Tetragonal Sc3CoMn2 from first principles

This crystal was derived from Sc3CoCu2 (P4/mmm) by replacing Cu by Mn.

PBEsol: plane-wave DFT (VASP), gave the structure
PET-OMat-S: machine-learned potential, relaxed for itself
r2SCAN: meta-GGA DFT (GPAW), at the PBEsol geometry

Computing times, on virtual CPUs of a shared AMD EPYC server
Method | k-points | One run
PBEsol (VASP) | 12×12×4 | not given
r2SCAN (GPAW) | 12×12×4 | 5.7 min on 8 CPUs
TM (VASP) | 12×12×4 | not given
PET-OMat-S | n/a | under 1 s on 1 CPU
PBEsol+DMFT (w2dynamics) | 14×14×4 | not given
One run is the wall time to compute the 6-atom cell from scratch, at fixed geometry with those k-points, plus any analysis of its bands, orbitals and charges, which differs between methods. DMFT's k-points and times are for primitive cells, which can have fewer atoms, and one run covers its bands and all the iterations of its loop.

A machine-learned potential finds that this structure, once disturbed, distorts and gains at least 17 meV per atom. The formation energy's elemental references include antiferromagnetic fcc Mn. The anisotropy is the energy with the spins across an axis, as a mean over such directions, less that with them along it. Here that axis is the crystal's main axis of symmetry. It is the spin-orbit part alone, with no dipolar or shape energy, for a perfectly ordered crystal at 0 K, from the magnetic force theorem on a finer k-mesh than the one listed (in the first method, 21×21×7). In tests on 17 metals, PBEsol gave the measured sign for 16, but came within a factor of two for only 10. Bulk Sc3CoMn2 was computed with parallel spins. At its relaxed geometry under PBEsol, one antiparallel start ends about 195 meV per magnetic atom higher, and no other order was tried.

The crystal is tetragonal (P4/mmm). Its primitive cell in POSCAR format:
Sc3CoMn2
1.0
3.086 0 0
0 3.086 0
0 0 9.8408
Sc Co Mn
3 1 2
Direct
0 0 0
0 0 0.3442
0 0 0.6558
0.5 0.5 0.5
0.5 0.5 0.1698
0.5 0.5 0.8302

Property | Method and value
Formation energy (eV/atom) | PBEsol gives −0.024, PET-OMat-S gives −0.072
Spin moment per atom (μB) | PBEsol gives 0.69, r2SCAN gives 1.00
Volume per atom (Å³) | PBEsol gives 15.62, PET-OMat-S gives 16.64
Magnetocrystalline anisotropy (positive for an easy axis), in meV/atom | PBEsol gives 0.045

It has no band gap in PBEsol. Dynamical mean-field theory (PBEsol+DMFT in w2dynamics; U = 7.3 eV and J = 0.88 eV on Co d; U = 6 eV and J = 0.76 eV on Mn d) describes the paramagnet at 600 K. Such results depend on U and J. The paramagnet is a metal whose carriers scatter strongly off the large moments of Mn, so no mass enhancement is given. It has unscreened d moments of up to 2.5 μB.

At 0 K, PET-OMat-S finds it unstable, with imaginary vibration in a supercell of 24 atoms (down to 83i cm⁻¹).